Computed properties of TiMoIr2Co4 (Amm2)

TiMoIr2Co4 was built from TaMoIr2Co4 (Amm2; itself made from TaMoCo6 by substitution) by replacing Ta by Ti.

How was it computed?
We optimised the atoms and lattice with plane-wave r2SCAN, keeping the symmetry. For comparison we relaxed it with the hybrid HSE06, PBEsol and the machine-learned potential SevenNet-0.

Computing times, on virtual CPUs of a shared AMD EPYC server
Method | k-points | One run
r2SCAN | 9×8×8 | 2.5 min on 1 CPU
PBEsol | 9×8×8 | 88 s on 1 CPU
r2SCAN (second run) | 9×8×8 | 88 s on 1 CPU
HSE06 | 7×7×7 | 76 s on 6 CPUs
SevenNet-0 | n/a | under 1 s on 1 CPU
PBEsol+DMFT (w2dynamics) | 10×8×8 | not given
One run is the wall time to compute the 8-atom cell from scratch, at fixed geometry with those k-points, plus any analysis of its bands, orbitals and charges, which differs between methods. DMFT's k-points and times are for primitive cells, which can have fewer atoms, and one run covers its bands and all the iterations of its loop.

The properties listed below are for a state with no moment on Co. HSE06 tends to make a metal's bands too wide and its moments too large, so a GGA is often nearer to measurement. The density of states is a broadened average over interpolated bands, and can be 20% or more from the value at the Fermi level itself.

Where are the atoms?
data_TiMoIr2Co4
_symmetry_space_group_name_H-M 'Amm2'
_symmetry_Int_Tables_number 38
_cell_length_a 4.181
_cell_length_b 5.281
_cell_length_c 8.971
_cell_angle_alpha 90
_cell_angle_beta 90
_cell_angle_gamma 90
loop_
_atom_site_label
_atom_site_fract_x
_atom_site_fract_y
_atom_site_fract_z
Co1 0 0.2352 0.0846
Co2 0 0 0.8377
Co3 0.5 0 0.162
Mo1 0 0 0.326
Ti1 0.5 0 0.6662
Ir1 0.5 0.2558 0.4195

What does the calculation predict?
Property | r2SCAN | HSE06 | PBEsol | SevenNet-0
Formation energy (eV/atom) | −0.188 | 0.046 | −0.320 | −0.298
Volume per atom (Å³) | 12.38 | 12.23 | 12.23 | 12.74
Bulk modulus (GPa) | 286 | n/a | 291 | 215
Density of states at E_F (states/eV per atom) | 0.70 | 0.34 | 0.79 | n/a
Shear modulus (GPa) | 150 | n/a | 153 | 53
Debye temperature from elasticity (K) | 490 | n/a | 495 | 299
Highest phonon at Γ (cm⁻¹) | n/a | n/a | 303 | 250

It has no band gap in r2SCAN, and the states at the Fermi level are mainly Co d. It has none in HSE06 either. Dynamical mean-field theory (PBEsol+DMFT in w2dynamics; U = 7.3 eV and J = 0.88 eV on Co d; U = 3.2 eV and J = 0.53 eV on Mo d; U = 3.7 eV and J = 0.57 eV on Ti d) describes the paramagnet at 600 K. Such results depend on U and J. The paramagnet is a Fermi liquid. It has a mass enhancement of 1.5 and no large unscreened d moment.

What is known of its stability?
At 0 K, PBEsol finds no imaginary vibration at the zone centre.